Relaxed structures: CoGe

In CoGe, one Ge atom in 16 was replaced by Al, Si or As. All runs used one cell of 32 atoms, in which the atoms and the lattice relaxed.

Al substituting for Ge in CoGe (P213), 1 in 16, relaxed in PBE (VASP):
{"group": "R3", "cell": {"a": 13.071, "c": 8.052}, "sites": [["Al", "3a", 0, 0, 0.1575], ["Co", "3a", 0, 0, 0.8551], ["Co", "9b", 0.0066, 0.63, 0.3784], ["Co", "9b", 0.0091, 0.1303, 0.3818], ["Co", "9b", 0.0387, 0.2129, 0.714], ["Co", "9b", 0.1663, 0.3336, 0.197], ["Co", "9b", 0.1745, 0.4608, 0.7113], ["Ge", "9b", 0.001, 0.5014, 0.1603], ["Ge", "9b", 0.0529, 0.8591, 0.9492], ["Ge", "9b", 0.0535, 0.357, 0.9467], ["Ge", "9b", 0.1373, 0.1132, 0.613], ["Ge", "9b", 0.1462, 0.6961, 0.944]]}
